Relaxed structures: VSnSe4

A uniaxial stress strained VSnSe4 along [11-20]. Positive strain is tensile. The atoms and the rest of the lattice relaxed, so that the only stress is the imposed one.

VSnSe4 (P-3m1), -1.5% uniaxial strain along [11-20], spin-polarized, relaxed in PBE+D3(BJ):
{"group": "C2/m", "cell": {"a": 6.346, "b": 3.594, "c": 11.713, "beta": 90.44}, "sites": [["Se", "4i", 0.166, 0.5, 0.8775], ["Se", "4i", 0.1667, 0.5, 0.3578], ["Sn", "2c", 0, 0, 0.5], ["V", "2a", 0, 0, 0]]}

VSnSe4 (P-3m1), -0.75% uniaxial strain along [11-20], spin-polarized, relaxed in PBE+D3(BJ):
{"group": "C2/m", "cell": {"a": 6.334, "b": 3.621, "c": 11.681, "beta": 90.22}, "sites": [["Se", "4i", 0.1664, 0.5, 0.8776], ["Se", "4i", 0.1666, 0.5, 0.3577], ["Sn", "2c", 0, 0, 0.5], ["V", "2a", 0, 0, 0]]}

VSnSe4 (P-3m1), +0.75% uniaxial strain along [11-20], spin-polarized, relaxed in PBE+D3(BJ):
{"group": "C2/m", "cell": {"a": 6.302, "b": 3.676, "c": 11.62, "beta": 90.23}, "sites": [["Se", "4i", 0.1667, 0.5, 0.6425], ["Se", "4i", 0.1669, 0.5, 0.1222], ["Sn", "2c", 0, 0, 0.5], ["V", "2a", 0, 0, 0]]}

VSnSe4 (P-3m1), +1.5% uniaxial strain along [11-20], spin-polarized, relaxed in PBE+D3(BJ):
{"group": "C2/m", "cell": {"a": 6.286, "b": 3.703, "c": 11.585, "beta": 90.46}, "sites": [["Se", "4i", 0.1668, 0.5, 0.6427], ["Se", "4i", 0.1671, 0.5, 0.1221], ["Sn", "2c", 0, 0, 0.5], ["V", "2a", 0, 0, 0]]}

VSnSe4 (P-3m1), +1.5% uniaxial strain along [11-20], other dimensions held, spin-polarized, relaxed in PBE+D3(BJ):
{"group": "C2/m", "cell": {"a": 6.319, "b": 3.703, "c": 11.651, "beta": 90.0}, "sites": [["Se", "4i", 0.1656, 0.5, 0.3583], ["Se", "4i", 0.1657, 0.5, 0.8787], ["Sn", "2c", 0, 0, 0.5], ["V", "2a", 0, 0, 0]]}
